Relaxed structures: CoNiSi4

Biaxial strain was applied to CoNiSi4 in the (0001) plane. Positive strain is tensile. Indices refer to the conventional cell of the ordered crystal (R-3m). On the cubic axes of the simpler crystal in which Co and Ni aren't told apart, (0001) is of the type {111}. The atoms and the rest of the lattice relaxed, so that the only stress is the imposed one.

CoNiSi4 (R-3m), -0.8% biaxial strain in the (0001) plane, relaxed in PBEsol (VASP):
{"group": "R-3m", "cell": {"a": 3.739, "c": 37.244}, "sites": [["Co", "6c", 0, 0, 0.3753], ["Ni", "6c", 0, 0, 0.1254], ["Si", "6c", 0, 0, 0.0611], ["Si", "6c", 0, 0, 0.1876], ["Si", "6c", 0, 0, 0.3134], ["Si", "6c", 0, 0, 0.4357]]}

CoNiSi4 (R-3m), -1.6% biaxial strain in the (0001) plane, relaxed in PBEsol (VASP):
{"group": "R-3m", "cell": {"a": 3.709, "c": 37.472}, "sites": [["Co", "6c", 0, 0, 0.3753], ["Ni", "6c", 0, 0, 0.1253], ["Si", "6c", 0, 0, 0.0615], ["Si", "6c", 0, 0, 0.1873], ["Si", "6c", 0, 0, 0.3136], ["Si", "6c", 0, 0, 0.4354]]}

CoNiSi4 (R-3m), -2.4% biaxial strain in the (0001) plane, relaxed in PBEsol (VASP):
{"group": "R-3m", "cell": {"a": 3.679, "c": 37.721}, "sites": [["Co", "6c", 0, 0, 0.3753], ["Ni", "6c", 0, 0, 0.1253], ["Si", "6c", 0, 0, 0.0618], ["Si", "6c", 0, 0, 0.1869], ["Si", "6c", 0, 0, 0.3139], ["Si", "6c", 0, 0, 0.4351]]}

CoNiSi4 (R-3m), -2.4% biaxial strain in the (0001) plane, other dimensions held, relaxed in PBEsol (VASP):
{"group": "R-3m", "cell": {"a": 3.679, "c": 37.055}, "sites": [["Co", "6c", 0, 0, 0.3753], ["Ni", "6c", 0, 0, 0.1253], ["Si", "6c", 0, 0, 0.0615], ["Si", "6c", 0, 0, 0.1873], ["Si", "6c", 0, 0, 0.3136], ["Si", "6c", 0, 0, 0.4355]]}
